Relaxed structures: NiPt3Si4

One point defect at a time was put into NiPt3Si4: Si vacancy (next to 1 Ni and 5 Pt); Pt vacancy (10-fold site); Pt vacancy (6-fold site). The perfect cell has 32 atoms. Its lattice was held, and the atoms relaxed.

A neutral Si vacancy (next to 1 Ni and 5 Pt) in NiPt3Si4 (I4mm), 32-atom cell, relaxed in PBE (VASP):
{"group": "I4mm", "cell": {"a": 6.773, "c": 19.695}, "sites": [["Ni", "2a", 0, 0, 0.1709], ["Ni", "2a", 0, 0, 0.6698], ["Ni", "4b", 0, 0.5, 0.4174], ["Pt", "2a", 0, 0, 0.4137], ["Pt", "2a", 0, 0, 0.9227], ["Pt", "4b", 0, 0.5, 0.1698], ["Pt", "8c", 0.2459, 0.2459, 0.832], ["Pt", "8c", 0.249, 0.249, 0.082], ["Si", "2a", 0, 0, 0.045], ["Si", "2a", 0, 0, 0.2865], ["Si", "2a", 0, 0, 0.7852], ["Si", "4b", 0, 0.5, 0.0361], ["Si", "4b", 0, 0.5, 0.2938], ["Si", "8c", 0.2399, 0.2399, 0.46], ["Si", "8c", 0.2469, 0.2469, 0.7079]]}

A neutral Pt vacancy (10-fold site) in NiPt3Si4 (I4mm), 32-atom cell, relaxed in PBE (VASP):
{"group": "I4mm", "cell": {"a": 6.773, "c": 19.695}, "sites": [["Ni", "2a", 0, 0, 0.4179], ["Ni", "2a", 0, 0, 0.9181], ["Ni", "4b", 0, 0.5, 0.1692], ["Pt", "2a", 0, 0, 0.6695], ["Pt", "4b", 0, 0.5, 0.4204], ["Pt", "8c", 0.2439, 0.2439, 0.084], ["Pt", "8c", 0.2487, 0.2487, 0.3323], ["Si", "2a", 0, 0, 0.0358], ["Si", "2a", 0, 0, 0.2833], ["Si", "2a", 0, 0, 0.5356], ["Si", "2a", 0, 0, 0.7933], ["Si", "4b", 0, 0.5, 0.0452], ["Si", "4b", 0, 0.5, 0.287], ["Si", "8c", 0.2463, 0.2463, 0.208], ["Si", "8c", 0.2494, 0.2494, 0.4589]]}

A neutral Pt vacancy (6-fold site) in NiPt3Si4 (I4mm), 32-atom cell, relaxed in PBE (VASP):
31
Lattice="6.7733 0 0 0 6.7733 0 -3.3867 -3.3867 9.8477" pbc="T T T"
Si -0.039 -0.039 0.7
Si 3.426 3.426 0.7
Si 3.378 0.009 0.882
Si 0.009 3.378 0.882
Pt 1.693 1.693 1.626
Pt 5.08 1.693 1.612
Pt 1.693 5.08 1.612
Pt -0.031 -0.031 3.309
Ni 3.38 0.007 3.314
Ni 0.007 3.38 3.314
Pt 3.417 3.417 3.309
Si 5.08 5.08 4.034
Si 1.693 1.693 4.135
Si 5.08 1.693 4.089
Si 1.693 5.08 4.089
Si 3.385 0.002 5.634
Si 0.002 3.385 5.634
Si -0.001 -0.001 5.782
Si 3.388 3.388 5.782
Pt -1.693 -1.693 6.518
Pt 1.693 -1.693 6.535
Pt -1.693 1.693 6.535
Pt 1.693 1.693 6.595
Ni -0.017 -0.017 8.23
Ni 3.403 3.403 8.23
Pt 3.377 0.01 8.278
Pt 0.01 3.377 8.278
Si -1.693 -1.693 9.043
Si 1.693 -1.693 9.014
Si -1.693 1.693 9.014
Si 1.693 1.693 9.229
